Relaxed structures: Si2CGe

In Si2CGe, one Si atom in 16 (site 1 of 4) was replaced by Al or Pb. All runs used one cell of 32 atoms, in which the atoms and the lattice relaxed.

Si2CGe (Pmc21), relaxed in r2SCAN:
{"group": "Pmc2_1", "cell": {"a": 3.451, "b": 6.095, "c": 11.424}, "sites": [["C", "2b", 0.5, 0.2057, 0.7511], ["C", "2b", 0.5, 0.4974, 0.5004], ["Ge", "2a", 0, 0.0011, 0.0019], ["Ge", "2a", 0, 0.3187, 0.2485], ["Si", "2a", 0, 0.0561, 0.7073], ["Si", "2a", 0, 0.3693, 0.4483], ["Si", "2b", 0.5, 0.2169, 0.9259], ["Si", "2b", 0.5, 0.4865, 0.6685]]}

Si2CGe (Pmc21), relaxed in PBEsol:
{"group": "Pmc2_1", "cell": {"a": 3.41, "b": 6.127, "c": 11.393}, "sites": [["C", "2b", 0.5, 0.2119, 0.7512], ["C", "2b", 0.5, 0.4962, 0.5001], ["Ge", "2a", 0, 0.0003, 0.0021], ["Ge", "2a", 0, 0.311, 0.2487], ["Si", "2a", 0, 0.0635, 0.709], ["Si", "2a", 0, 0.3704, 0.4486], ["Si", "2b", 0.5, 0.2229, 0.9248], ["Si", "2b", 0.5, 0.488, 0.6675]]}

Al substituting for Si (site 1 of 4) in Si2CGe (Pmc21), 1 in 16, relaxed in r2SCAN:
32
Lattice="6.7711 0 0 3.3855 -6.1662 -0.0012 -3.3855 -0.0022 -11.5162" pbc="T T T"
C 1.693 -3.09 -11.506
Ge 0.054 -0.032 -11.463
Ge 3.331 -0.032 -11.463
C -1.693 -2.977 -11.447
Si 1.693 -3.023 -9.581
Si 5.078 -2.969 -9.566
Si -0.004 -0.368 -9.123
Si 3.39 -0.368 -9.123
Ge -0.015 -4.237 -8.644
Ge 3.4 -4.237 -8.644
C -1.693 -1.283 -8.574
C 1.693 -1.305 -8.635
Si 1.693 -1.365 -6.655
Si 5.078 -1.358 -6.591
Si 3.388 -3.906 -6.36
Si 6.769 -3.906 -6.36
C 1.693 -3.088 -5.785
C 5.078 -3.103 -5.735
Ge 0.019 -0.007 -5.729
Ge 3.367 -0.007 -5.729
Si 1.693 -3.17 -3.872
Si 5.078 -3.172 -3.801
Si 3.379 -5.818 -3.387
Si 6.778 -5.818 -3.387
C 8.464 -4.879 -3.007
C 5.078 -4.892 -2.858
Ge 3.372 -1.944 -2.87
Ge 6.785 -1.944 -2.87
Al 8.464 -4.7 -0.953
Si 5.078 -4.831 -0.845
Si 3.37 -2.266 -0.57
Si 6.787 -2.266 -0.57

Al substituting for Si (site 1 of 4) in Si2CGe (Pmc21), 1 in 16, relaxed in PBEsol:
32
Lattice="6.647 0 0 3.3235 -6.223 0.0016 -3.3235 0.003 -11.5106" pbc="T T T"
C 1.662 -3.097 -11.502
C -1.662 -2.991 -11.438
Ge 0.063 -0.027 -11.447
Ge 3.261 -0.027 -11.447
Si 1.662 -3.047 -9.59
Si 4.985 -2.994 -9.566
Si -0.005 -0.418 -9.093
Si 3.328 -0.418 -9.093
Ge -0.015 -4.33 -8.629
Ge 3.338 -4.33 -8.629
C 1.662 -1.356 -8.629
C -1.662 -1.334 -8.559
Si 1.662 -1.426 -6.667
Si 4.985 -1.413 -6.594
Si 3.328 -3.935 -6.348
Si 6.642 -3.935 -6.348
C 1.662 -3.124 -5.784
C 4.985 -3.135 -5.729
Ge 0.025 0 -5.733
Ge 3.299 0 -5.733
Si 1.662 -3.199 -3.888
Si 4.985 -3.198 -3.812
Si 3.323 -5.828 -3.377
Si 6.647 -5.828 -3.377
C 8.309 -4.891 -3.012
C 4.985 -4.898 -2.852
Ge 3.306 -1.908 -2.863
Ge 6.664 -1.908 -2.863
Al 8.309 -4.693 -0.975
Si 4.985 -4.822 -0.861
Si 3.312 -2.282 -0.566
Si 6.659 -2.282 -0.566

Pb substituting for Si (site 1 of 4) in Si2CGe (Pmc21), 1 in 16, relaxed in r2SCAN:
32
Lattice="6.8815 0 0 3.4408 -6.1904 0.0172 -3.4408 0.0317 -11.6066" pbc="T T T"
C -1.72 -2.955 -11.473
Ge -3.003 -0.102 -11.423
Ge -0.438 -0.102 -11.423
Si 1.72 -2.969 -9.661
Si 5.161 -2.951 -9.572
Si -0.031 -0.333 -9.102
Si 3.472 -0.333 -9.102
Ge 0.005 -4.185 -8.707
Ge 3.436 -4.185 -8.707
C 1.72 -1.254 -8.717
C -1.72 -1.259 -8.556
Si 1.72 -1.329 -6.72
Si 5.161 -1.323 -6.586
Si 3.438 -3.881 -6.4
Si 6.885 -3.881 -6.4
C 1.72 -3.059 -5.833
C 5.161 -3.084 -5.771
Ge 0.032 0.013 -5.829
Ge 3.409 0.013 -5.829
Si 1.72 -3.158 -3.909
Si 5.161 -3.132 -3.841
Si 3.453 -5.842 -3.483
Si 6.869 -5.842 -3.483
C 8.602 -4.94 -3.195
C 5.161 -4.871 -2.935
Ge 3.418 -1.951 -2.903
Ge 6.905 -1.951 -2.903
Si 5.161 -4.652 -0.955
Pb 8.602 -5.108 -0.793
Si 3.372 -2.287 -0.584
Si 6.951 -2.287 -0.584
C 5.161 -2.977 0.006

Pb substituting for Si (site 1 of 4) in Si2CGe (Pmc21), 1 in 16, relaxed in PBEsol:
32
Lattice="6.7086 0 0 3.3543 -6.2628 0.0327 -3.3543 0.061 -11.6654" pbc="T T T"
C -1.677 -2.963 -11.521
Ge -2.904 -0.095 -11.424
Ge -0.45 -0.095 -11.424
Si 1.677 -2.983 -9.73
Si 5.031 -2.954 -9.635
Si -0.019 -0.379 -9.102
Si 3.373 -0.379 -9.102
Ge 0.002 -4.281 -8.729
Ge 3.352 -4.281 -8.729
C 1.677 -1.313 -8.736
C -1.677 -1.308 -8.579
Si 1.677 -1.4 -6.778
Si 5.031 -1.376 -6.631
Si 3.354 -3.904 -6.421
Si 6.708 -3.904 -6.421
C 1.677 -3.083 -5.858
Ge 3.402 -6.219 -5.837
Ge 6.661 -6.219 -5.837
C 5.031 -3.104 -5.793
Si 1.677 -3.178 -3.952
Si 5.031 -3.15 -3.876
Si 3.374 -5.84 -3.501
Si 6.689 -5.84 -3.501
C 8.386 -4.939 -3.259
C 5.031 -4.867 -2.959
Ge 3.328 -1.883 -2.89
Ge 6.735 -1.883 -2.89
Si 5.031 -4.666 -0.964
Pb 8.386 -5.139 -0.827
Si 3.297 -2.301 -0.568
Si 6.766 -2.301 -0.568
C 5.031 -3.001 0.01
